Crystal record: Ti4BN3 (R-3m)

Ti4BN3 was derived from Ti4CN3 (R-3m) by replacing C by B.

PBEsol: plane-wave DFT, gave the structure
HSE06: hybrid DFT, at the PBEsol geometry
PET-OMAD-S: machine-learned potential, relaxed for itself

Computing times, on virtual CPUs of a shared AMD EPYC server
Method | k-points | One run
PBEsol | 13×13×13 | 58 s on 1 CPU
r2SCAN | 13×13×13 | 73 s on 1 CPU
HSE06 | 11×11×11 | 33 s on 12 CPUs
PET-OMAD-S | n/a | under 1 s on 1 CPU
One run is the wall time to compute the 8-atom cell from scratch, at fixed geometry with those k-points, plus any analysis of its bands, orbitals and charges, which differs between methods.

The resistivity is only the part that phonons cause in a perfect, ordered crystal, by the Boltzmann equation with harmonic phonons and no thermal expansion. In tests, half of 74 compounds measured 1.1 to 2 times r2SCAN's value, or 1.2 to 2.1 times PBEsol's, in part from their defects. A quarter measured more, carbides often several times as much, and a few about a third less than was computed. The mean over directions is the inverse of the mean conductivity, and is near a polycrystal's value. HSE06 tends to make a metal's bands too wide and its moments too large, so a GGA is often nearer to measurement. The density of states is a broadened average over interpolated bands, and can be 20% or more from the value at the Fermi level itself.

Property | PBEsol | HSE06 | PET-OMAD-S
Formation energy (eV/atom) | −1.565 | n/a | −1.606
Volume per atom (Å³) | 9.72 | n/a | 9.71
Resistivity from phonons at 300 K (mean over directions), in μΩ cm | 28.6 | n/a | n/a
Bulk modulus (GPa) | 268 | n/a | 237
Density of states at E_F (states/eV per atom) | 0.36 | 0.23 | n/a
Shear modulus (GPa) | 169 | n/a | 139

It has no band gap in PBEsol, and the states at the Fermi level are mainly Ti d. It has none in HSE06 either.

At 0 K, PBEsol finds no imaginary vibration in a supercell of 1000 atoms.

{"space_group": "R-3m (No. 166, hexagonal axes)", "abc_angstrom": [3.003, 3.003, 29.876], "angles": [90, 90, 120], "sites": [["B", "3a", 0, 0, 0], ["N", "3b", 0, 0, 0.5], ["N", "6c", 0, 0, 0.2474], ["Ti", "6c", 0, 0, 0.1268], ["Ti", "6c", 0, 0, 0.3782]]}